Relaxed structures: La2In

Biaxial strain was applied to La2In in the (0001) plane. Positive strain is tensile. The atoms and the rest of the lattice relaxed, so that the only stress is the imposed one.

La2In (P63/mmc), unstable to distortion according to a learned potential, relaxed in r2SCAN (VASP):
{"group": "P6_3/mmc", "cell": {"a": 5.638, "c": 7.163}, "sites": [["In", "2c", "1/3", "2/3", 0.25], ["La", "2a", 0, 0, 0], ["La", "2d", "1/3", "2/3", 0.75]]}

La2In (P63/mmc), +1% biaxial strain in the (0001) plane, relaxed in r2SCAN (VASP):
{"group": "P6_3/mmc", "cell": {"a": 5.694, "c": 7.12}, "sites": [["In", "2c", "1/3", "2/3", 0.25], ["La", "2a", 0, 0, 0], ["La", "2d", "1/3", "2/3", 0.75]]}

La2In (P63/mmc), +1% biaxial strain in the (0001) plane, relaxed in PBEsol (VASP):
{"group": "P6_3/mmc", "cell": {"a": 5.6, "c": 6.935}, "sites": [["In", "2c", "1/3", "2/3", 0.25], ["La", "2a", 0, 0, 0], ["La", "2d", "1/3", "2/3", 0.75]]}

La2In (P63/mmc), +2% biaxial strain in the (0001) plane, relaxed in r2SCAN (VASP):
{"group": "P6_3/mmc", "cell": {"a": 5.75, "c": 7.079}, "sites": [["In", "2c", "1/3", "2/3", 0.25], ["La", "2a", 0, 0, 0], ["La", "2d", "1/3", "2/3", 0.75]]}

La2In (P63/mmc), +2% biaxial strain in the (0001) plane, relaxed in PBEsol (VASP):
{"group": "P6_3/mmc", "cell": {"a": 5.655, "c": 6.897}, "sites": [["In", "2c", "1/3", "2/3", 0.25], ["La", "2a", 0, 0, 0], ["La", "2d", "1/3", "2/3", 0.75]]}

La2In (P63/mmc), +3% biaxial strain in the (0001) plane, relaxed in r2SCAN (VASP):
{"group": "P6_3/mmc", "cell": {"a": 5.807, "c": 7.04}, "sites": [["In", "2c", "1/3", "2/3", 0.25], ["La", "2a", 0, 0, 0], ["La", "2d", "1/3", "2/3", 0.75]]}

La2In (P63/mmc), +3% biaxial strain in the (0001) plane, relaxed in PBEsol (VASP):
{"group": "P6_3/mmc", "cell": {"a": 5.711, "c": 6.861}, "sites": [["In", "2c", "1/3", "2/3", 0.25], ["La", "2a", 0, 0, 0], ["La", "2d", "1/3", "2/3", 0.75]]}

La2In (P63/mmc), +3% biaxial strain in the (0001) plane, other dimensions held, relaxed in r2SCAN (VASP):
{"group": "P6_3/mmc", "cell": {"a": 5.807, "c": 7.163}, "sites": [["In", "2c", "1/3", "2/3", 0.25], ["La", "2a", 0, 0, 0], ["La", "2d", "1/3", "2/3", 0.75]]}

La2In (P63/mmc), +3% biaxial strain in the (0001) plane, other dimensions held, relaxed in PBEsol (VASP):
{"group": "P6_3/mmc", "cell": {"a": 5.711, "c": 6.976}, "sites": [["In", "2c", "1/3", "2/3", 0.25], ["La", "2a", 0, 0, 0], ["La", "2d", "1/3", "2/3", 0.75]]}
